Computed properties of Ti6CrMn5 (Cmmm)

Ti6CrMn5 was derived from Ti6CrCo5 (Cmmm) by replacing Co by Mn.

The geometry is from r2SCAN (500 eV cutoff) under symmetry constraints. Values from PBEsol and the machine-learned potential MACE-MPA-0 follow a separate relaxation.

Computing times, on virtual CPUs of a shared AMD EPYC server
Method | k-points | One run
r2SCAN | 9×9×6 | 3.3 min on 2 CPUs
PBEsol | 9×9×6 | 1.9 min on 2 CPUs
MACE-MPA-0 | n/a | under 1 s on 1 CPU
PBEsol+DMFT (w2dynamics) | 8×6×8 | not given
One run is the wall time to compute the 12-atom cell from scratch, at fixed geometry with those k-points, plus any analysis of its bands, orbitals and charges, which differs between methods. DMFT's k-points and times are for primitive cells, which can have fewer atoms, and one run covers its bands and all the iterations of its loop.

r2SCAN tends to overstate a metal's moments. The formation energy's elemental references include antiferromagnetic fcc Mn. The density of states is a broadened average over interpolated bands, and can be 20% or more from the value at the Fermi level itself. Bulk Ti6CrMn5 was computed with parallel spins. At its relaxed geometry under PBEsol, the lower of two antiparallel starts ends within 15 meV per magnetic atom, so the true order is left open. That test may not hold for r2SCAN, which finds much larger moments.

data_Ti6CrMn5
_symmetry_space_group_name_H-M 'Cmmm'
_symmetry_Int_Tables_number 65
_cell_length_a 4.306
_cell_length_b 12.912
_cell_length_c 6.098
_cell_angle_alpha 90
_cell_angle_beta 90
_cell_angle_gamma 90
loop_
_atom_site_label
_atom_site_fract_x
_atom_site_fract_y
_atom_site_fract_z
Ti1 0 0 0.2427
Ti2 0 0.3301 0.2406
Cr1 0 0.5 0
Mn1 0 0.5 0.5
Mn2 0 0.1646 0
Mn3 0 0.1662 0.5

Property | Method and value
Formation energy (eV/atom) | PBEsol gives −0.216, MACE-MPA-0 gives −0.238
Spin moment per atom (μB) | PBEsol gives 0.11
Volume per atom (Å³) | PBEsol gives 12.87, MACE-MPA-0 gives 13.32
Bulk modulus (GPa) | PBEsol gives 171, MACE-MPA-0 gives 158
Density of states within 0.4 eV of E_F (states/eV per atom) | PBEsol gives 1.29
Shear modulus (GPa) | PBEsol gives 63, MACE-MPA-0 gives 61

The hybrid HSE06 in a DFT program has no result, as its electronic state failed the program's own checks. Dynamical mean-field theory (PBEsol+DMFT in w2dynamics; U = 4.5 eV and J = 0.7 eV on Cr d; U = 6 eV and J = 0.76 eV on Mn d; U = 3.7 eV and J = 0.57 eV on Ti d) describes the paramagnet at 600 K. Such results depend on U and J. The paramagnet is a metal whose quasiparticles are damped, so its mass enhancement is rough. It has a mass enhancement of 1.9 and unscreened d moments of up to 1.3 μB.

At 0 K, PBEsol finds no imaginary vibration at the zone centre.